Relaxed structures: Pb2SnS2Te

In Pb2SnS2Te, every Pb atom was replaced by Mg, Ge, Cd or Hg. Each began in the structure of Pb2SnS2Te, and the atoms and the lattice relaxed within its symmetry.

Pb2SnS2Te (P3m1), relaxed in r2SCAN (VASP):
{"group": "P3m1", "cell": {"a": 4.32, "c": 10.551}, "sites": [["Pb", "1a", 0, 0, 0.0037], ["Pb", "1c", "2/3", "1/3", 0.6866], ["S", "1b", "1/3", "2/3", 0.8442], ["S", "1c", "2/3", "1/3", 0.1629], ["Sn", "1b", "1/3", "2/3", 0.3105], ["Te", "1a", 0, 0, 0.4921]]}

Pb2SnS2Te (P3m1), relaxed in PBEsol (GPAW):
{"group": "P3m1", "cell": {"a": 4.257, "c": 10.402}, "sites": [["Pb", "1a", 0, 0, 0.0028], ["Pb", "1c", "2/3", "1/3", 0.6862], ["S", "1b", "1/3", "2/3", 0.8455], ["S", "1c", "2/3", "1/3", 0.1645], ["Sn", "1b", "1/3", "2/3", 0.3085], ["Te", "1a", 0, 0, 0.4924]]}

Mg2SnS2Te (P3m1), relaxed in PBEsol (GPAW):
{"group": "P3m1", "cell": {"a": 3.935, "c": 9.898}, "sites": [["Mg", "1a", 0, 0, 0.9975], ["Mg", "1c", "2/3", "1/3", 0.7068], ["S", "1b", "1/3", "2/3", 0.839], ["S", "1c", "2/3", "1/3", 0.1261], ["Sn", "1b", "1/3", "2/3", 0.3135], ["Te", "1a", 0, 0, 0.517]]}

Ge2SnS2Te (P3m1), relaxed in PBEsol (GPAW):
{"group": "P3m1", "cell": {"a": 3.987, "c": 9.958}, "sites": [["Ge", "1a", 0, 0, 0.9805], ["Ge", "1c", "2/3", "1/3", 0.6889], ["S", "1b", "1/3", "2/3", 0.8557], ["S", "1c", "2/3", "1/3", 0.1502], ["Sn", "1b", "1/3", "2/3", 0.2987], ["Te", "1a", 0, 0, 0.526]]}

Cd2SnS2Te (P3m1), unstable to distortion according to a learned potential, relaxed in PBEsol (GPAW):
{"group": "P3m1", "cell": {"a": 4.034, "c": 9.844}, "sites": [["Cd", "1a", 0, 0, 0.9988], ["Cd", "1c", "2/3", "1/3", 0.7002], ["S", "1b", "1/3", "2/3", 0.8411], ["S", "1c", "2/3", "1/3", 0.1392], ["Sn", "1b", "1/3", "2/3", 0.3113], ["Te", "1a", 0, 0, 0.5094]]}

Hg2SnS2Te (P3m1), unstable to distortion according to a learned potential, relaxed in PBEsol (GPAW):
{"group": "P3m1", "cell": {"a": 4.061, "c": 9.832}, "sites": [["Hg", "1a", 0, 0, 0.9942], ["Hg", "1c", "2/3", "1/3", 0.696], ["S", "1b", "1/3", "2/3", 0.8437], ["S", "1c", "2/3", "1/3", 0.1534], ["Sn", "1b", "1/3", "2/3", 0.3102], ["Te", "1a", 0, 0, 0.5025]]}

Cd2SnS2Te (P3m1), held on the lattice of Pb2SnS2Te, relaxed in r2SCAN (VASP):
{"group": "P3m1", "cell": {"a": 4.321, "c": 10.564}, "sites": [["Cd", "1a", 0, 0, 0.0405], ["Cd", "1c", "2/3", "1/3", 0.7519], ["S", "1b", "1/3", "2/3", 0.8013], ["S", "1c", "2/3", "1/3", 0.0917], ["Sn", "1b", "1/3", "2/3", 0.3296], ["Te", "1a", 0, 0, 0.4849]]}

Cd2SnS2Te (P3m1), held on the lattice of Pb2SnS2Te, relaxed in PBEsol (GPAW):
{"group": "P3m1", "cell": {"a": 4.258, "c": 10.401}, "sites": [["Cd", "1a", 0, 0, 0.0386], ["Cd", "1c", "2/3", "1/3", 0.738], ["S", "1b", "1/3", "2/3", 0.8052], ["S", "1c", "2/3", "1/3", 0.104], ["Sn", "1b", "1/3", "2/3", 0.3258], ["Te", "1a", 0, 0, 0.4884]]}
